Cubic BaSrTaNbO6 from first principles

This crystal was modelled from Ba2TaNbO6 (Fm-3m) by replacing 50% of the Ba by Sr in an ordered pattern.

We optimised the atoms and lattice with plane-wave r2SCAN in VASP, keeping the symmetry. For comparison we relaxed it with PBEsol (GPAW) and the machine-learned potential SevenNet-l3i5.

Computing times, on virtual CPUs of a shared AMD EPYC server
Method | k-points | One run
r2SCAN (VASP) | 7×7×7 | not given
PBEsol (GPAW) | 7×7×7 | not given
mBEEF (VASP) | 7×7×7 | not given
r2SCAN+rVV10 (VASP) | 7×7×7 | not given
HSE06 (our DFT code) | 7×7×7 | 66 s on 6 CPUs
HSEsol (our DFT code) | 7×7×7 | 55 s on 6 CPUs
SevenNet-l3i5 | n/a | under 1 s on 1 CPU
PBEsol+DMFT (w2dynamics) | 12×12×12 | not given
One run is the wall time to compute the 10-atom cell from scratch, at fixed geometry with those k-points, plus any analysis of its bands, orbitals and charges, which differs between methods. DMFT's k-points and times are for primitive cells, which can have fewer atoms, and one run covers its bands and all the iterations of its loop.

Optical values are for the mean permittivity over polarisations, from direct transitions, broadened by 0.1 eV or more, and lack excitons, local fields and phonons. They have a k-mesh of their own (12×12×12), which can leave them a few per cent off. Free electrons have Gaussian fillings of 0.2 eV here, and an assumed damping of 0.1 eV. In tests on transparent crystals, the index at 589 nm was typically 11% too high in PBEsol and 6% too high in r2SCAN. In tests on known metals, the reflectance of orange or red light was typically 5 points off, but up to 30 in coloured ones such as copper and gold. A good reflector's index mostly follows from the damping, and can be several times off. The k-mesh alone can make changes of about 3% in the density of states, so its trend here is hardly resolved.

data_BaSrTaNbO6
_symmetry_space_group_name_H-M 'F-43m'
_symmetry_Int_Tables_number 216
_cell_length_a 8.142
_cell_length_b 8.142
_cell_length_c 8.142
_cell_angle_alpha 90
_cell_angle_beta 90
_cell_angle_gamma 90
loop_
_atom_site_label
_atom_site_fract_x
_atom_site_fract_y
_atom_site_fract_z
O1 0 0 0.2481
Nb1 0 0 0.5
Sr1 0.25 0.25 0.75
Ba1 0.25 0.25 0.25
Ta1 0 0 0

Property | Method and value
Formation energy (eV/atom) | r2SCAN gives −3.164, PBEsol gives −2.952, SevenNet-l3i5 gives −2.822
Volume per atom (Å³) | r2SCAN gives 13.49, PBEsol gives 13.28, SevenNet-l3i5 gives 13.95
Reflectance at 589 nm (%) | r2SCAN gives 28.9, PBEsol gives 3.2
Refractive index at 589 nm | r2SCAN gives 0.46, PBEsol gives 0.98

It has no band gap in r2SCAN, and the states at the Fermi level are mainly Nb d and Ta d. It has none in HSE06 or HSEsol either. In VASP, PBEsol gives a reflectance at 589 nm of 8.9% (while in GPAW it gives 3.2%) and a refractive index at 589 nm of 0.78 (while in GPAW it gives 0.98). mBEEF in the program VASP disagrees on the reflectance at 589 nm, giving 44.5%. Dynamical mean-field theory (PBEsol+DMFT in w2dynamics; U = 3.1 eV and J = 0.48 eV on Nb d; a static U of 8 eV on O p) describes the paramagnet at 600 K. Such results depend on U and J, and some true Mott insulators stay metals. The paramagnet is a Fermi liquid. It has a mass enhancement of 1.3 and no large unscreened d moment.

At 0 K, PBEsol in the program VASP finds no imaginary vibration at the zone centre.